Cr8Ni12B6Sn3 (Fm-3m)

The starting structure is that of Ni20B6Sn3 (Fm-3m), with the Ni on one of its sites replaced by Cr.

VASP relaxed the atoms and the lattice in PBE, with PBE PAW potentials (B, Cr_pv, Ni_pv, Sn_d), a 520 eV cutoff, Gaussian smearing of 0.1 eV and 4×4×4 k-points along the computed cell's own vectors. The spins are collinear and spin–orbit coupling is left out, so no moment has an orbital part. An atom's moment is the part within a sphere round it, so the atoms' moments needn't add up to the cell's.

Computing times, on virtual CPUs of a shared server
Method | k-points | Work | Runs | Total CPU time
PBE (VASP) | 4×4×4 | 1 cell of 29 atoms, relaxed | 2 | 78 min
A total includes any relaxation, mostly from another method's geometry, and further runs for band edges, spin states, other properties or references, whose cells and meshes can differ.

A machine-learned potential finds that the relaxed structure, once disturbed, distorts and gains about 11 meV per atom or more. The PBE formation energy is against the pure elements, each relaxed by the same method, and has no fitted corrections. In a test on known compounds, such values lay typically 0.05 eV per atom from measured enthalpies, and over 0.18 in one case of ten. It doesn't show whether the crystal is stable against other compounds.

Net spin moment of the 29-atom cell: PBE gives 0.00 μB
Formation energy: PBE gives −0.089 eV/atom
Volume: PBE gives 10.94 Å³ per atom

In PBE the state given has no atom with a moment of 0.1 μB or more, and no gap or one of under 0.1 eV. Its spins started with sizes of 3 μB on Cr and 1.5 μB on Ni. The crystal was relaxed from a start with parallel spins. No antiparallel start was tried, and one might keep its moments. The relaxation kept the symmetry of the atoms and their starting spins. Any distortions of under 0.02 Å were then averaged out.

The crystal is cubic, Fm-3m (No. 225), with a = 10.828 Å. These and the sites are of the conventional cell, and the computed one has 29 atoms.

Element | Site | Position | Spin moment in PBE (μB)
B | 24e | 0, 0, 0.2651 | 0.00
Cr | 32f | 0.1109, 0.1109, 0.3891 | 0.00
Ni | 48h | 0, 0.1717, 0.1717 | 0.00
Sn | 8c | 1/4, 1/4, 1/4 | 0.00
Sn | 4a | 0, 0, 0 | 0.00